Relaxed structures: Ni4HfZrSi4

A uniaxial stress strained Ni4HfZrSi4 along [010]. Positive strain is tensile. Indices refer to the conventional cell of the ordered crystal (Cmmm). On the tetragonal axes of the simpler crystal in which Zr and Hf aren't told apart, [010] is of the type <001>. The atoms and the rest of the lattice relaxed, so that the only stress is the imposed one.

Ni4HfZrSi4 (Cmmm), -1% uniaxial strain along [010], relaxed in PBEsol (VASP):
{"group": "Cmmm", "cell": {"a": 5.286, "b": 9.517, "c": 5.286}, "sites": [["Hf", "2c", 0, 0.5, 0.5], ["Ni", "8m", 0.25, 0.25, 0.2507], ["Si", "4i", 0, 0.3793, 0], ["Si", "4j", 0, 0.1204, 0.5], ["Zr", "2a", 0, 0, 0]]}

Ni4HfZrSi4 (Cmmm), -0.5% uniaxial strain along [010], relaxed in PBEsol (VASP):
{"group": "Cmmm", "cell": {"a": 5.276, "b": 9.565, "c": 5.274}, "sites": [["Hf", "2c", 0, 0.5, 0.5], ["Ni", "8m", 0.25, 0.25, 0.2507], ["Si", "4i", 0, 0.3797, 0], ["Si", "4j", 0, 0.12, 0.5], ["Zr", "2a", 0, 0, 0]]}

Ni4HfZrSi4 (Cmmm), +0.5% uniaxial strain along [010], relaxed in PBEsol (VASP):
{"group": "Cmmm", "cell": {"a": 5.256, "b": 9.661, "c": 5.253}, "sites": [["Hf", "2c", 0, 0.5, 0.5], ["Ni", "8m", 0.25, 0.25, 0.2506], ["Si", "4i", 0, 0.3805, 0], ["Si", "4j", 0, 0.1192, 0.5], ["Zr", "2a", 0, 0, 0]]}

Ni4HfZrSi4 (Cmmm), +1% uniaxial strain along [010], relaxed in PBEsol (VASP):
{"group": "Cmmm", "cell": {"a": 5.247, "b": 9.709, "c": 5.243}, "sites": [["Hf", "2c", 0, 0.5, 0.5], ["Ni", "8m", 0.25, 0.25, 0.2506], ["Si", "4i", 0, 0.3809, 0], ["Si", "4j", 0, 0.1189, 0.5], ["Zr", "2a", 0, 0, 0]]}

Ni4HfZrSi4 (Cmmm), +1% uniaxial strain along [010], other dimensions held, relaxed in PBEsol (VASP):
{"group": "Cmmm", "cell": {"a": 5.266, "b": 9.709, "c": 5.264}, "sites": [["Hf", "2c", 0, 0.5, 0.5], ["Ni", "8m", 0.25, 0.25, 0.2506], ["Si", "4i", 0, 0.3806, 0], ["Si", "4j", 0, 0.1192, 0.5], ["Zr", "2a", 0, 0, 0]]}
